Crystal record: RbMnW2O8 (C2/c)

The starting structure is that of KInW2O8 (P-3c1), with In replaced by Mn, and K replaced by Rb.

Method
VASP relaxed the atoms and the lattice in PBE+U, with PBE PAW potentials (O, Mn_pv, Rb_sv, W_sv), a 520 eV cutoff, Gaussian smearing of 0.05 eV, U = 3.9 eV on Mn d, U = 6.2 eV on W d and 5×5×2 k-points along the computed cell's own vectors. r2SCAN was run once at that geometry, with no U, from the same starting spins. The spins are collinear and spin–orbit coupling is left out, so no moment has an orbital part. An atom's moment is the part within a sphere round it, so the atoms' moments needn't add up to the cell's. In a test, such moments on V to Ni lay typically 0.2 to 0.4 μB from measured ordered moments. In a test, a search of spin orders like the one below ended with antiparallel spins for three in four known antiferromagnets, and with parallel ones for seven in eight ferromagnets.

Computing times, on virtual CPUs of a shared Intel Xeon server
Method | k-points | Work | Runs | Total CPU time
PBE+U (VASP) | 5×5×2 | 1 cell of 24 atoms, relaxed | 49 | 42 h
r2SCAN (VASP) | 5×5×2 | 1 cell of 24 atoms, fixed geometry | 1 | 2.8 h
A total includes any relaxation, mostly from another method's geometry, and further runs for band edges, spin states, other properties or references, whose cells and meshes can differ.

The PBE+U formation energy is against the pure elements, each relaxed by the same method but with no U on Mn or W. It includes the fitted corrections of Wang et al. (2021) that the Materials Project uses: −0.687 eV for each O, −1.668 eV for each Mn and −4.438 eV for each W. In a test on known compounds, such values lay typically 0.05 eV per atom from measured enthalpies, and over 0.18 in one case of ten. It doesn't show whether the crystal is stable against other compounds.

Results
Property | Method and value
Net spin moment of the 24-atom cell | PBE+U gives 8.00 μB, r2SCAN gives 8.00 μB
Formation energy | PBE+U gives −2.133 eV/atom
Volume | PBE+U gives 19.31 Å³ per atom

In PBE+U the state given has parallel spins, and a gap at the computed k-points. Its spins started with sizes of 5 μB on Mn and 0.6 μB on W. The crystal was first relaxed from a start with parallel spins, and one other pattern of signs was then tried at that geometry. The first state was taken further. The other had antiparallel spins that cancel, and lay within 1 meV per atom of Mn of it, above or below. So small a difference leaves the true order open. While the symmetry was kept, the lowest of these states had partly filled d levels and no gap. So it was relaxed again with no symmetry, which lets the d orbitals fill otherwise. That lowered it by 40 meV per atom, and gave the structure and values here. The orders weren't compared again. Any distortions of under 0.02 Å were then averaged out. The crystal started in the space group P-3c1 and ended in C2/c. That change may belong to this one state at 0 K, and need not be seen in a sample.

Structure
The crystal is monoclinic (C2/c). Its 24-atom cell in POSCAR format:
RbMnW2O8
1.0
5.8087 0.1752 -0.1631
-2.7527 4.7678 0
-0.4337 -0.2503 16.4597
O Mn Rb W
16 2 2 4
Direct
0.8463 0.1038 0.9078
0.3425 0.7278 0.7039
0.6561 0.3846 0.7956
0.1524 0.2568 0.5918
0.3232 0.0706 0.9231
0.6755 0.7468 0.5764
0.8072 0.1947 0.4632
0.3425 0.6137 0.2039
0.1914 0.3867 0.0364
0.8072 0.6116 0.9632
0.1524 0.8946 0.0918
0.6755 0.9277 0.0764
0.1914 0.8037 0.5364
0.3232 0.2516 0.4231
0.6561 0.2705 0.2956
0.8463 0.7415 0.4078
0.9993 0.9992 0.4998
0.9993 0.9992 0.9998
0.9993 0.0303 0.2498
0.9993 0.9681 0.7498
0.3412 0.7019 0.1002
0.6574 0.2965 0.8993
0.3412 0.6384 0.6002
0.6574 0.36 0.3993

Spin moments in μB, in the same order of atoms:
PBE+U: −0.02 0.00 0.00 −0.02 0.02 0.02 −0.02 0.00 −0.02 −0.02 −0.02 0.02 −0.02 0.02 0.00 −0.02 3.83 3.83 0.00 0.00 0.05 0.05 0.05 0.05
r2SCAN: −0.01 0.00 0.00 −0.01 0.04 0.04 0.00 0.00 0.00 0.00 −0.01 0.04 0.00 0.04 0.00 −0.01 3.71 3.72 0.00 0.00 0.05 0.05 0.05 0.05